Trigonal FeAu3C6N6 from first principles

This crystal was derived from FeAg3C6N6 (P-31m) by replacing Ag by Au.

PBEsol: plane-wave DFT (Quantum ESPRESSO), gave the structure
r2SCAN: meta-GGA DFT (GPAW), at the PBEsol geometry

Computing times, on virtual CPUs of a shared AMD EPYC server
Method | k-points | One run
PBEsol (Quantum ESPRESSO) | 5×5×4 | 3.7 min on 8 CPUs
r2SCAN (GPAW) | 5×5×4 | not given
mBEEF (VASP) | 5×5×4 | not given
HSE06 (VASP) | 3×3×2 | not given
One run is the wall time to compute the 16-atom cell from scratch, at fixed geometry with those k-points, plus any analysis of its bands, orbitals and charges, which differs between methods.

The formation energy's elemental references include diamond-cubic C. The density of states is a broadened average over interpolated bands, and can be 20% or more from the value at the Fermi level itself. The spins were started parallel, and another order may lie lower. A review of the runs doubts the band gap from HSE06 (VASP), as the run may have ended in a false, metastable or unconverged electronic or spin state.

The crystal is trigonal (P-31m). Its primitive cell in extended XYZ format, in Å:
16
Lattice="6.1815 0 0 -3.0908 5.3534 0 0 0 7.5657" pbc="T T T"
C 1.441 0 2.618
C 4.74 0 4.947
C -0.721 1.248 2.618
C -2.37 4.105 4.947
C 2.37 4.105 2.618
C 0.721 1.248 4.947
N 2.235 0 1.753
N 3.947 0 5.813
N -1.117 1.935 1.753
N -1.973 3.418 5.813
N 1.973 3.418 1.753
N 1.117 1.935 5.813
Fe 0 0 3.783
Au 3.091 0 0
Au -1.545 2.677 0
Au 1.545 2.677 0

Formation energy (eV/atom): PBEsol gives 0.451
Spin moment per atom (μB): PBEsol gives 0.02, r2SCAN gives 0.04
Volume per atom (Å³): PBEsol gives 15.65
Density of states within 0.4 eV of E_F (states/eV per atom): PBEsol gives 0.46, r2SCAN gives 0.39

It has no band gap in PBEsol, and the states at the Fermi level are mainly Fe d and Au d. The machine-learned potential MACE-MPA-0 has no result, as it relaxes the crystal to another structure.

In PBEsol it is unstable against its elements.